Relaxed structures: InS

Sheets with different numbers of (001) layers were taken from layered InS, stacked as in the bulk. Each sheet stands free in vacuum, and its atoms and in-plane lattice relaxed.

InS (C2/m), relaxed in PBE+D3(BJ):
{"group": "C2/m", "cell": {"a": 11.689, "b": 3.973, "c": 4.24, "beta": 110.93}, "sites": [["In", "4i", 0.1183, 0, 0.9961], ["S", "4i", 0.1541, 0.5, 0.6425]]}

InS (C2/m), relaxed in r2SCAN+D4:
{"group": "C2/m", "cell": {"a": 11.544, "b": 3.956, "c": 4.478, "beta": 110.66}, "sites": [["In", "4i", 0.1157, 0, 0.9716], ["S", "4i", 0.1584, 0.5, 0.658]]}

A sheet of InS (C2/m), 1 layer, relaxed in PBE+D3(BJ):
4
Lattice="3.913 0 0 -1.9565 5.5023 0 0 0 15.831" pbc="T T F"
S 1.956 2.394 6.341
In 0 1.348 7.579
In 1.956 4.155 8.252
S 0 3.108 9.49

A sheet of InS (C2/m), 1 layer, relaxed in r2SCAN+D4:
4
Lattice="3.9048 0 0 -1.9524 5.484 0 0 0 15.831" pbc="T T F"
S 1.952 2.378 6.362
In 0 1.343 7.583
In 1.952 4.141 8.248
S 0 3.106 9.469

A sheet of InS (C2/m), 2 layers, relaxed in PBE+D3(BJ):
8
Lattice="3.9216 0 0 -1.9608 5.6402 0 0 0 19.7903" pbc="T T F"
S 1.961 2.505 6.203
In 0 1.464 7.468
In 1.961 4.371 7.975
S 0 3.341 9.25
S 1.961 0.837 10.54
In 1.961 5.448 11.816
In 1.961 2.715 12.322
S 0 1.674 13.587

A sheet of InS (C2/m), 2 layers, relaxed in r2SCAN+D4:
8
Lattice="3.9133 0 0 -1.9566 5.6075 0 0 0 19.7903" pbc="T T F"
S 1.957 2.512 6.137
In 0 1.477 7.376
In 1.957 4.366 7.91
S 0 3.334 9.157
S 1.957 0.82 10.633
In 1.957 5.396 11.881
In 1.957 2.677 12.415
S 0 1.642 13.653

A sheet of InS (C2/m), 3 layers, relaxed in PBE+D3(BJ):
12
Lattice="3.9323 0 0 -1.9662 5.6974 0 0 0 23.7497" pbc="T T F"
S 1.966 2.564 6.14
In 0 1.522 7.405
In 1.966 4.466 7.874
S 0 3.436 9.153
S 1.966 0.878 10.394
In 1.966 5.591 11.732
In 1.966 2.852 12.018
S 0 1.867 13.355
S 0 5.006 14.596
In 1.966 3.976 15.875
In 1.966 1.222 16.344
S 0 0.181 17.61

A sheet of InS (C2/m), 3 layers, relaxed in r2SCAN+D4:
12
Lattice="3.9233 0 0 -1.9617 5.6573 0 0 0 23.7497" pbc="T T F"
S 1.962 2.594 5.98
In 0 1.559 7.219
In 1.962 4.478 7.721
S 0 3.448 8.971
S 1.962 0.901 10.399
In 1.962 5.552 11.686
In 1.962 2.831 12.064
S 0 1.825 13.351
S 0 4.935 14.779
In 1.962 3.905 16.029
In 1.962 1.167 16.531
S 0 0.132 17.77

A sheet of InS (C2/m), 5 layers, relaxed in PBE+D3(BJ):
20
Lattice="3.9528 0 0 -1.9764 5.7571 0 0 0 31.6684" pbc="T T F"
S 1.976 2.557 6.149
In 0 1.521 7.416
In 1.976 4.501 7.833
S 0 3.481 9.12
S 1.976 0.894 10.314
In 1.976 5.687 11.677
In 1.976 2.93 11.858
S 0 1.965 13.219
S 0 5.112 14.386
In 1.976 4.15 15.754
In 1.976 1.397 15.914
S 0 0.436 17.282
S 0 3.583 18.449
In 1.976 2.617 19.811
In 0 5.618 19.992
S 1.976 4.653 21.354
S 0 2.066 22.549
In 1.976 1.047 23.836
In 0 4.027 24.252
S 1.976 2.991 25.52

A sheet of InS (C2/m), 5 layers, relaxed in r2SCAN+D4:
20
Lattice="3.9347 0 0 -1.9674 5.7005 0 0 0 31.6684" pbc="T T F"
S 1.967 2.708 5.711
In 0 1.674 6.951
In 1.967 4.618 7.423
S 0 3.592 8.677
S 1.967 1.026 10.069
In 0 0.027 11.366
In 1.967 2.99 11.695
S 0 1.99 12.99
S 0 5.115 14.375
In 1.967 4.114 15.67
In 1.967 1.379 15.999
S 0 0.378 17.293
S 0 3.502 18.678
In 1.967 2.502 19.973
In 0 5.466 20.303
S 1.967 4.467 21.599
S 0 1.901 22.992
In 1.967 0.875 24.246
In 0 3.819 24.718
S 1.967 2.785 25.957
